Relaxed structures: Zr5Sb4

In Zr5Sb4, one Sb atom in 16 (8-fold site) was replaced by P or Bi. All runs used one cell of 36 atoms, in which the atoms and the lattice relaxed.

Zr5Sb4 (P63/mcm), relaxed in r2SCAN (VASP):
{"group": "P6_3/mcm", "cell": {"a": 8.82, "c": 5.951}, "sites": [["Sb", "2b", 0, 0, 0], ["Sb", "6g", 0, 0.3901, 0.75], ["Zr", "4d", "1/3", "2/3", 0], ["Zr", "6g", 0, 0.2802, 0.25]]}

Zr5Sb4 (P63/mcm), relaxed in PBEsol (VASP):
{"group": "P6_3/mcm", "cell": {"a": 8.726, "c": 5.889}, "sites": [["Sb", "2b", 0, 0, 0], ["Sb", "6g", 0, 0.3891, 0.75], ["Zr", "4d", "1/3", "2/3", 0], ["Zr", "6g", 0, 0.2805, 0.25]]}

P substituting for Sb (8-fold site) in Zr5Sb4 (P63/mcm), 1 in 16, relaxed in r2SCAN (VASP):
{"group": "P-31m", "cell": {"a": 8.751, "c": 11.912}, "sites": [["P", "1a", 0, 0, 0], ["Sb", "1b", 0, 0, 0.5], ["Sb", "2e", 0, 0, 0.2503], ["Sb", "6k", 0, 0.388, 0.3741], ["Sb", "6k", 0, 0.3967, 0.8736], ["Zr", "2c", "1/3", "2/3", 0], ["Zr", "2d", "1/3", "2/3", 0.5], ["Zr", "4h", "1/3", "2/3", 0.2506], ["Zr", "6k", 0, 0.2653, 0.1139], ["Zr", "6k", 0, 0.2815, 0.6254]]}

P substituting for Sb (8-fold site) in Zr5Sb4 (P63/mcm), 1 in 16, relaxed in PBEsol (VASP):
{"group": "P-31m", "cell": {"a": 8.662, "c": 11.781}, "sites": [["P", "1a", 0, 0, 0], ["Sb", "1b", 0, 0, 0.5], ["Sb", "2e", 0, 0, 0.2499], ["Sb", "6k", 0, 0.3872, 0.3738], ["Sb", "6k", 0, 0.3961, 0.8736], ["Zr", "2c", "1/3", "2/3", 0], ["Zr", "2d", "1/3", "2/3", 0.5], ["Zr", "4h", "1/3", "2/3", 0.2507], ["Zr", "6k", 0, 0.2656, 0.1141], ["Zr", "6k", 0, 0.2815, 0.6254]]}

Bi substituting for Sb (8-fold site) in Zr5Sb4 (P63/mcm), 1 in 16, relaxed in r2SCAN (VASP):
{"group": "P-31m", "cell": {"a": 8.834, "c": 11.926}, "sites": [["Bi", "1a", 0, 0, 0], ["Sb", "1b", 0, 0, 0.5], ["Sb", "2e", 0, 0, 0.2518], ["Sb", "6k", 0, 0.3883, 0.8752], ["Sb", "6k", 0, 0.3902, 0.3753], ["Zr", "2c", "1/3", "2/3", 0], ["Zr", "2d", "1/3", "2/3", 0.5], ["Zr", "4h", "1/3", "2/3", 0.2498], ["Zr", "6k", 0, 0.2806, 0.6242], ["Zr", "6k", 0, 0.2834, 0.1283]]}

Bi substituting for Sb (8-fold site) in Zr5Sb4 (P63/mcm), 1 in 16, relaxed in PBEsol (VASP):
{"group": "P-31m", "cell": {"a": 8.74, "c": 11.802}, "sites": [["Bi", "1a", 0, 0, 0], ["Sb", "1b", 0, 0, 0.5], ["Sb", "2e", 0, 0, 0.2516], ["Sb", "6k", 0, 0.3872, 0.8752], ["Sb", "6k", 0, 0.3892, 0.3754], ["Zr", "2c", "1/3", "2/3", 0], ["Zr", "2d", "1/3", "2/3", 0.5], ["Zr", "4h", "1/3", "2/3", 0.2499], ["Zr", "6k", 0, 0.2808, 0.6244], ["Zr", "6k", 0, 0.2837, 0.1281]]}
